VSnS4 (Cmmm)

The starting structure is that of SnO2 (P4_2/mnm), with half of the Sn replaced by V and O replaced by S in one ordered arrangement.

Structure relaxed by PBEsol in the program GPAW. Also run on that structure: MS2 (VASP). Relaxed separately: the machine-learned potential PET-OMat-S.

Computing times, on virtual CPUs of a shared server
Method | k-points | One run
PBEsol (GPAW) | 7×7×11 | 3.1 min on 8 CPUs
MS2 (VASP) | 7×7×11 | not given
PET-OMat-S | n/a | under 1 s on 1 CPU
One run is the wall time to compute the 6-atom cell from scratch, at fixed geometry with those k-points, plus any analysis of its bands, orbitals and charges, which differs between methods.

A machine-learned potential finds that this structure, once disturbed, distorts and gains at least 67 meV per atom. The density of states is a broadened average over interpolated bands, and can be 20% or more from the value at the Fermi level itself. The formation energy's elemental references include the S8 molecule. Bulk VSnS4 was computed with parallel spins. At its relaxed geometry under PBEsol, one antiparallel start ends about 40 meV per magnetic atom higher, and no other order was tried. The k-mesh alone can make changes of about 3% in the density of states, so its trend here is hardly resolved.

The crystal is orthorhombic (Cmmm). Its primitive cell in POSCAR format:
VSnS4
1.0
4.023 -4.0327 0
4.023 4.0327 0
0 0 3.735
S V Sn
4 1 1
Direct
0.179 0.179 0.5
0.821 0.821 0.5
0.7094 0.2906 0
0.2906 0.7094 0
0 0 0
0.5 0.5 0.5

Formation energy (eV/atom): PBEsol gives −0.486, PET-OMat-S gives −0.419
Spin moment per atom (μB): PBEsol gives 0.17, MS2 gives 0.18
Volume per atom (Å³): PBEsol gives 20.20, PET-OMat-S gives 21.02
Bulk modulus (GPa): PET-OMat-S gives 77
Density of states at E_F (states/eV per atom): PBEsol gives 0.40, MS2 gives 0.26
Highest phonon at Γ (cm⁻¹): PET-OMat-S gives 356

It has no band gap in PBEsol, and the states at the Fermi level are mainly V d and S p.

At 0 K, local-orbital AM05 in the program SIESTA finds it unstable, with imaginary vibration at the zone centre (down to 71i cm⁻¹).